Relaxed structures: MgV2O4

Hydrostatic pressure was applied to MgV2O4. The atoms and the lattice relaxed at each pressure.

MgV2O4 (I41/amd), spin-polarized, relaxed in r2SCAN (VASP):
{"group": "I4_1/amd", "origin": 2, "cell": {"a": 5.859, "c": 8.579}, "sites": [["Mg", "4b", 0, 0.25, 0.375], ["O", "16h", 0, 0.0166, 0.7612], ["V", "8c", 0, 0, 0]]}

MgV2O4 (started in I41/amd), spin-polarized, relaxed in N12 (VASP):
{"group": "Imma", "cell": {"a": 5.808, "b": 5.81, "c": 8.406}, "sites": [["Mg", "4e", 0, 0.25, 0.3749], ["O", "8h", 0, 0.0169, 0.7604], ["O", "8i", 0.2331, 0.25, 0.9897], ["V", "4a", 0, 0, 0], ["V", "4d", 0.25, 0.25, 0.75]]}

MgV2O4 (I41/amd), at 2.5 GPa, spin-polarized, relaxed in r2SCAN (VASP):
{"group": "I4_1/amd", "origin": 2, "cell": {"a": 5.833, "c": 8.544}, "sites": [["Mg", "4a", 0, 0.25, 0.875], ["O", "16h", 0, 0.016, 0.2611], ["V", "8d", 0, 0, 0.5]]}

MgV2O4 (I41/amd), at 2.5 GPa, spin-polarized, relaxed in PBEsol (VASP):
{"group": "I4_1/amd", "origin": 2, "cell": {"a": 5.823, "c": 8.406}, "sites": [["Mg", "4b", 0, 0.25, 0.375], ["O", "16h", 0, 0.0173, 0.7601], ["V", "8c", 0, 0, 0]]}

MgV2O4 (started in I41/amd), at 2.5 GPa, spin-polarized, relaxed in N12 (VASP):
{"group": "Imma", "cell": {"a": 5.784, "b": 5.785, "c": 8.369}, "sites": [["Mg", "4e", 0, 0.25, 0.125], ["O", "8h", 0, 0.0164, 0.7398], ["O", "8i", 0.2336, 0.25, 0.5102], ["V", "4b", 0, 0, 0.5], ["V", "4d", 0.25, 0.25, 0.75]]}

MgV2O4 (I41/amd), at 5 GPa, spin-polarized, relaxed in r2SCAN (VASP):
{"group": "I4_1/amd", "origin": 2, "cell": {"a": 5.809, "c": 8.511}, "sites": [["Mg", "4b", 0, 0.25, 0.375], ["O", "16h", 0, 0.0154, 0.761], ["V", "8c", 0, 0, 0]]}

MgV2O4 (I41/amd), at 5 GPa, spin-polarized, relaxed in PBEsol (VASP):
{"group": "I4_1/amd", "origin": 2, "cell": {"a": 5.8, "c": 8.369}, "sites": [["Mg", "4b", 0, 0.25, 0.375], ["O", "16h", 0, 0.0169, 0.7599], ["V", "8c", 0, 0, 0]]}

MgV2O4 (I41/amd), at 5 GPa, spin-polarized, relaxed in N12 (VASP):
{"group": "I4_1/amd", "origin": 2, "cell": {"a": 5.761, "c": 8.337}, "sites": [["Mg", "4b", 0, 0.25, 0.375], ["O", "16h", 0, 0.0159, 0.7601], ["V", "8c", 0, 0, 0]]}

MgV2O4 (I41/amd), at 10 GPa, spin-polarized, relaxed in r2SCAN (VASP):
{"group": "I4_1/amd", "origin": 2, "cell": {"a": 5.762, "c": 8.452}, "sites": [["Mg", "4b", 0, 0.25, 0.375], ["O", "16h", 0, 0.0144, 0.761], ["V", "8c", 0, 0, 0]]}

MgV2O4 (I41/amd), at 10 GPa, spin-polarized, relaxed in PBEsol (VASP):
{"group": "I4_1/amd", "origin": 2, "cell": {"a": 5.758, "c": 8.3}, "sites": [["Mg", "4b", 0, 0.25, 0.375], ["O", "16h", 0, 0.0161, 0.7595], ["V", "8c", 0, 0, 0]]}

MgV2O4 (started in I41/amd), at 10 GPa, spin-polarized, relaxed in N12 (VASP):
{"group": "Imma", "cell": {"a": 5.72, "b": 5.72, "c": 8.266}, "sites": [["Mg", "4e", 0, 0.25, 0.375], ["O", "8h", 0, 0.0152, 0.7596], ["O", "8i", 0.2349, 0.25, 0.9905], ["V", "4a", 0, 0, 0], ["V", "4d", 0.25, 0.25, 0.75]]}
